Monoclinic CdFeGe2O6 from first principles

This crystal was modelled from CaFeGe2O6 (C2/c) by replacing Ca by Cd.

How was it computed?
The geometry is from r2SCAN (VASP, 520 eV cutoff) under symmetry constraints. Single-point runs followed with TM (VASP). Values from PBEsol (VASP) and the machine-learned potential PET-OMat-S follow a separate relaxation.

Computing times, on virtual CPUs of a shared AMD EPYC server
Method | k-points | One run
r2SCAN (VASP) | 5×5×6 | not given
PBEsol (VASP) | 5×5×6 | not given
TM (VASP) | 5×5×6 | not given
HSE06 (VASP) | 3×3×3 | not given
PET-OMat-S | n/a | 1 s on 1 CPU
PBEsol+DMFT (w2dynamics) | 6×6×6 | 40 min on 8 CPUs
One run is the wall time to compute the 20-atom cell from scratch, at fixed geometry with those k-points, plus any analysis of its bands, orbitals and charges, which differs between methods. DMFT's k-points and times are for primitive cells, which can have fewer atoms, and one run covers its bands and all the iterations of its loop.

r2SCAN often misses the gap of magnetic compounds like this one. TM is Tao and Mo's meta-GGA, which comes from an expansion of the density matrix. The density of states is a broadened average over interpolated bands, and can be 20% or more from the value at the Fermi level itself. The spins were started parallel, and another order may lie lower.

Where are the atoms?
data_CdFeGe2O6
_symmetry_space_group_name_H-M 'C2/c'
_symmetry_Int_Tables_number 15
_cell_length_a 10.047
_cell_length_b 9.191
_cell_length_c 5.342
_cell_angle_alpha 90
_cell_angle_beta 102.2
_cell_angle_gamma 90
loop_
_atom_site_label
_atom_site_fract_x
_atom_site_fract_y
_atom_site_fract_z
O1 0.115 0.5863 0.1346
O2 0.1261 0.2508 0.1475
O3 0.1428 0.0507 0.5656
Cd1 0 0.2101 0.75
Fe1 0 0.4107 0.25
Ge1 0.2073 0.0954 0.285

What does the calculation predict?
Property | r2SCAN | PBEsol | PET-OMat-S | TM
Formation energy (eV/atom) | −1.656 | −1.469 | n/a | n/a
Spin moment per atom (μB) | 0.41 | 0.41 | n/a | 0.00
Volume per atom (Å³) | 12.05 | 11.86 | 12.66 | n/a
Bulk modulus (GPa) | n/a | n/a | 99 | n/a
Density of states within 0.4 eV of E_F (states/eV per atom) | 0.13 | 0.25 | n/a | 0.27

It has no band gap in r2SCAN, and the states at the Fermi level are mainly Fe d. Dynamical mean-field theory (PBEsol+DMFT in w2dynamics; U = 7.2 eV and J = 0.82 eV on Fe d; a static U of 8 eV on O p) describes the paramagnet at 600 K. Such results depend on U and J, and a gap is typically 0.6 eV off. The paramagnet is an insulator, whose states are 95% Fe d just below the gap and 1% just above. It has a gap of about 0.7 eV and unscreened d moments of up to 3.9 μB.

What is known of its stability?
At 0 K, PET-OMat-S finds no imaginary vibration in a supercell of 40 atoms.